Trigonal Al4SiGe3O14 from first principles

This crystal was built from In2Si2O7 (Fd-3m) by replacing 75% of the Si by Ge in an ordered pattern, then replacing In by Al.

Structure relaxed by r2SCAN in our DFT code. Also run on that structure: the hybrid HSE06 (VASP) and the hybrid DD-r2SCANH+SOC (our DFT code). Relaxed separately: PBEsol (our DFT code).

Computing times, on virtual CPUs of a shared AMD EPYC server
Method | k-points | One run
r2SCAN (our DFT code) | 4×4×4 | 32 s on 1 CPU
PBEsol (our DFT code) | 4×4×4 | 18 s on 1 CPU
SCAN+rVV10 (VASP) | 4×4×4 | not given
r2SCAN+D3(BJ) (our DFT code) | 4×4×4 | 50 s on 2 CPUs
HSE06 (VASP) | 2×2×2 | not given
DD-r2SCANH+SOC (our DFT code) | 2×2×2 | 2.9 min on 2 CPUs
One run is the wall time to compute the 22-atom cell from scratch, at fixed geometry with those k-points, plus any analysis of its bands, orbitals and charges, which differs between methods. One run of DD-r2SCANH+SOC (our DFT code) leaves out the run for its permittivity.

A machine-learned potential finds that this structure, once disturbed, distorts and gains at least 75 meV per atom. DD-r2SCANH is a dielectric-dependent global hybrid on r2SCAN, whose share of exact exchange is 1/ε∞. By the cell's electronic permittivity in r2SCAN, 1/ε∞ is 27.5%.

Band gap (eV): r2SCAN gives 3.56, HSE06 gives 4.49, PBEsol gives 2.66, DD-r2SCANH+SOC gives 5.98
Formation energy (eV/atom): r2SCAN gives −2.318, PBEsol gives −2.219
Volume per atom (Å³): r2SCAN gives 9.00, PBEsol gives 9.06
Bulk modulus (GPa): PBEsol gives 232
Harmonic-mean electron mass (m_e): r2SCAN gives 0.324, PBEsol gives 0.298
Harmonic-mean hole mass (m_e): r2SCAN gives 1.10, PBEsol gives 1.08

In r2SCAN the gap is direct; the valence edge is mainly O p; the conduction edge is mainly Al s and O s.

At 0 K, r2SCAN finds it unstable, with imaginary vibration at the zone centre (down to 250i cm⁻¹).

data_Al4SiGe3O14
_symmetry_space_group_name_H-M 'R-3m'
_symmetry_Int_Tables_number 166
_cell_length_a 6.614
_cell_length_b 6.614
_cell_length_c 15.677
_cell_angle_alpha 90
_cell_angle_beta 90
_cell_angle_gamma 120
loop_
_atom_site_label
_atom_site_fract_x
_atom_site_fract_y
_atom_site_fract_z
O1 0 0 0.3702
O2 0.1441 0.2882 0.2041
O3 0.2601 0.1301 0.0557
Ge1 0 0.5 0.5
Si1 0 0 0
Al1 0 0.5 0
Al2 0 0 0.5

Al has 8 O at 2.00 to 2.32 Å; Si has 6 O at 1.73 Å; Ge has 6 O at 1.79 to 1.89 Å.